Relaxed structures: Ge2BiSbTe5

Films of Ge2BiSbTe5 with (010) faces were cut to different thicknesses. Each has the bulk's composition, and bare surfaces. Indices refer to the conventional cell of the ordered crystal (Cm). The in-plane lattice was held at the bulk's, and all atoms relaxed.

The (010) surface of Ge2BiSbTe5 (Cm), 6.1 Å film, relaxed in PBEsol (VASP):
18
Lattice="9.6037 -0.0007 0 -0.0496 9.4887 0 0 0 16.0256" pbc="T T F"
Te 8.544 2.68 6.188
Te 4.8 4.746 6.527
Te 1.026 6.742 6.485
Te 6.701 8.533 6.481
Te 2.979 0.767 6.596
Bi 1.756 3.718 6.695
Sb 7.79 5.714 6.676
Ge 9.471 0.107 6.807
Ge 5.727 2.097 6.844
Ge 4.645 4.852 9.219
Ge 0.9 6.841 9.182
Bi 6.533 8.462 9.331
Sb 3.013 0.97 9.35
Te 7.756 5.511 9.43
Te 0.023 0.002 9.499
Te 5.853 1.998 9.541
Te 1.924 3.789 9.545
Te 3.718 7.425 9.837

The (010) surface of Ge2BiSbTe5 (Cm), 9.1 Å film, relaxed in PBEsol (VASP):
27
Lattice="9.6037 -0.0007 0 -0.0496 9.4887 0 0 0 19.0513" pbc="T T F"
Te 8.642 2.678 6.185
Te 3.022 0.856 6.543
Bi 1.828 3.702 6.463
Te 6.861 8.6 6.47
Sb 7.83 5.862 6.583
Ge 9.465 0.182 6.739
Te 4.865 4.704 6.681
Te 0.992 6.656 6.726
Ge 5.525 2.076 6.75
Sb 2.958 0.935 9.526
Te 5.903 1.97 9.526
Te 1.879 3.756 9.526
Ge 4.57 4.788 9.526
Te 7.723 5.47 9.526
Ge 0.686 6.704 9.526
Te 3.679 7.409 9.526
Bi 6.449 8.413 9.526
Te -0.003 9.469 9.526
Ge 9.465 0.182 12.312
Ge 5.525 2.076 12.301
Te 0.992 6.656 12.325
Te 4.865 4.704 12.37
Te 3.022 0.856 12.509
Sb 7.83 5.862 12.469
Bi 1.828 3.702 12.588
Te 6.861 8.6 12.581
Te 8.642 2.678 12.866

The (010) surface of Ge2BiSbTe5 (Cm), 12.1 Å film, relaxed in PBEsol (VASP):
36
Lattice="9.6037 -0.0007 0 -0.0496 9.4887 0 0 0 22.0769" pbc="T T F"
Te 8.57 2.648 6.131
Te 6.769 8.533 6.378
Te 2.997 0.813 6.502
Te 4.81 4.725 6.55
Te 1.015 6.74 6.523
Bi 1.755 3.711 6.582
Sb 7.818 5.78 6.639
Ge 9.472 0.103 6.792
Ge 5.66 2.11 6.825
Sb 3.004 0.954 9.319
Ge 4.637 4.852 9.299
Ge 0.852 6.817 9.285
Bi 6.517 8.441 9.31
Te 7.765 5.511 9.45
Te 1.956 3.793 9.487
Te -0.032 9.475 9.533
Te 5.834 1.983 9.56
Te 3.71 7.455 9.857
Te 8.537 2.71 12.22
Te 4.794 4.73 12.544
Te 1.007 6.727 12.517
Te 2.988 0.767 12.627
Te 6.733 8.537 12.59
Ge 9.464 0.107 12.778
Ge 5.679 2.072 12.792
Bi 1.74 3.697 12.767
Sb 7.781 5.698 12.758
Ge 4.646 4.848 15.285
Ge 0.833 6.855 15.252
Sb 3.041 1.036 15.438
Bi 6.532 8.455 15.495
Te -0.017 9.47 15.527
Te 5.842 1.995 15.554
Te 7.774 5.557 15.575
Te 1.992 3.789 15.699
Te 3.744 7.393 15.946
